Relaxed structures: Y5Si2O12

In Y5Si2O12, a fraction x of the Y atoms was replaced by La. Every composition used one cell of 19 atoms with 5 of these sites, and the atoms and the lattice relaxed.

Y5Si2O12 (C2/m), relaxed in HSEsol:
{"group": "C2/m", "cell": {"a": 11.941, "b": 5.534, "c": 7.12, "beta": 107.14}, "sites": [["O", "4i", 0.0006, 0.5, 0.3321], ["O", "4i", 0.0007, 0, 0.667], ["O", "8j", 0.1522, 0.2561, 0.575], ["O", "8j", 0.1538, 0.2496, 0.0788], ["Si", "4h", 0, 0.2461, 0.5], ["Y", "2a", 0, 0, 0], ["Y", "4i", 0.1914, 0.5, 0.8561], ["Y", "4i", 0.194, 0.5, 0.337]]}

LaY4Si2O12 (C2/m), relaxed in PBEsol:
{"group": "C2/m", "cell": {"a": 12.204, "b": 5.565, "c": 7.25, "beta": 106.91}, "sites": [["La", "2a", 0, 0, 0], ["O", "4i", 0.0008, 0.5, 0.3316], ["O", "4i", 0.0017, 0, 0.6643], ["O", "8j", 0.1514, 0.2562, 0.5725], ["O", "8j", 0.1617, 0.2542, 0.0859], ["Si", "4h", 0, 0.2447, 0.5], ["Y", "4i", 0.1903, 0.5, 0.8543], ["Y", "4i", 0.1974, 0.5, 0.3417]]}

LaY4Si2O12 (C2/m), relaxed in HSE06:
{"group": "C2/m", "cell": {"a": 12.204, "b": 5.581, "c": 7.297, "beta": 106.99}, "sites": [["La", "2a", 0, 0, 0], ["O", "4i", 0.0007, 0.5, 0.3331], ["O", "4i", 0.0017, 0, 0.6609], ["O", "8j", 0.1502, 0.2578, 0.5717], ["O", "8j", 0.1622, 0.2546, 0.0869], ["Si", "4h", 0, 0.2473, 0.5], ["Y", "4i", 0.19, 0.5, 0.8558], ["Y", "4i", 0.1972, 0.5, 0.3403]]}

La3Y2Si2O12 (C2/m), relaxed in PBEsol:
{"group": "C2/m", "cell": {"a": 12.503, "b": 5.674, "c": 7.471, "beta": 108.5}, "sites": [["La", "2a", 0, 0, 0], ["La", "4i", 0.195, 0.5, 0.3348], ["O", "4i", 0.0014, 0.5, 0.6646], ["O", "4i", 0.0031, 0, 0.3411], ["O", "8j", 0.1477, 0.2599, 0.5831], ["O", "8j", 0.1597, 0.2485, 0.0718], ["Si", "4h", 0, 0.2436, 0.5], ["Y", "4i", 0.1903, 0.5, 0.8566]]}

La3Y2Si2O12 (C2/m), relaxed in HSEsol:
{"group": "C2/m", "cell": {"a": 12.454, "b": 5.642, "c": 7.47, "beta": 108.67}, "sites": [["La", "2a", 0, 0, 0], ["La", "4i", 0.1951, 0.5, 0.3343], ["O", "4i", 0.0011, 0.5, 0.6633], ["O", "4i", 0.0031, 0, 0.3439], ["O", "8j", 0.1469, 0.2612, 0.5826], ["O", "8j", 0.16, 0.2488, 0.0721], ["Si", "4h", 0, 0.2466, 0.5], ["Y", "4i", 0.1897, 0.5, 0.8572]]}

La3Y2Si2O12 (C2/m), relaxed in HSE06:
{"group": "C2/m", "cell": {"a": 12.524, "b": 5.685, "c": 7.533, "beta": 108.69}, "sites": [["La", "2a", 0, 0, 0], ["La", "4i", 0.195, 0.5, 0.3338], ["O", "4i", 0.0011, 0.5, 0.663], ["O", "4i", 0.003, 0, 0.3445], ["O", "8j", 0.1466, 0.2611, 0.5821], ["O", "8j", 0.1599, 0.249, 0.0721], ["Si", "4h", 0, 0.2466, 0.5], ["Y", "4i", 0.1895, 0.5, 0.8573]]}

La4YSi2O12 (Cm), unstable to distortion according to a learned potential, relaxed in PBEsol:
{"group": "Cm", "cell": {"a": 12.537, "b": 5.726, "c": 7.59, "beta": 107.75}, "sites": [["La", "2a", 0.0007, 0, 0.0083], ["La", "2a", 0.1875, 0.5, 0.8578], ["La", "2a", 0.1965, 0.5, 0.3396], ["La", "2a", 0.3055, 0, 0.6643], ["O", "2a", 0.497, 0.5, 0.6552], ["O", "2a", 0.4976, 0, 0.6533], ["O", "2a", 0.4984, 0, 0.3336], ["O", "2a", 0.4986, 0.5, 0.3374], ["O", "4b", 0.1457, 0.2532, 0.571], ["O", "4b", 0.1613, 0.2418, 0.0861], ["O", "4b", 0.3448, 0.2442, 0.9309], ["O", "4b", 0.3525, 0.2401, 0.4181], ["Si", "4b", 0.4988, 0.2576, 0.495], ["Y", "2a", 0.312, 0, 0.1485]]}

La4YSi2O12 (Cm), unstable to distortion according to a learned potential, relaxed in HSE06:
{"group": "Cm", "cell": {"a": 12.547, "b": 5.737, "c": 7.668, "beta": 107.94}, "sites": [["La", "2a", 0.0009, 0, 0.012], ["La", "2a", 0.1867, 0.5, 0.8584], ["La", "2a", 0.1963, 0.5, 0.3389], ["La", "2a", 0.3059, 0, 0.6656], ["O", "2a", 0.4961, 0.5, 0.6499], ["O", "2a", 0.4976, 0, 0.6508], ["O", "2a", 0.4981, 0.5, 0.3403], ["O", "2a", 0.4987, 0, 0.3347], ["O", "4b", 0.1446, 0.2541, 0.5707], ["O", "4b", 0.1615, 0.2423, 0.0865], ["O", "4b", 0.345, 0.2437, 0.9307], ["O", "4b", 0.3535, 0.2381, 0.4187], ["Si", "4b", 0.4989, 0.2547, 0.4945], ["Y", "2a", 0.3126, 0, 0.1474]]}

La5Si2O12 (C2/m), unstable to distortion according to a learned potential, relaxed in HSEsol:
{"group": "C2/m", "cell": {"a": 12.519, "b": 5.745, "c": 7.718, "beta": 107.22}, "sites": [["La", "2a", 0, 0, 0], ["La", "4i", 0.1849, 0.5, 0.8536], ["La", "4i", 0.1955, 0.5, 0.34], ["O", "4i", 0.0011, 0, 0.6557], ["O", "4i", 0.0023, 0.5, 0.3463], ["O", "8j", 0.1447, 0.2546, 0.5706], ["O", "8j", 0.1564, 0.2495, 0.0838], ["Si", "4h", 0, 0.2434, 0.5]]}
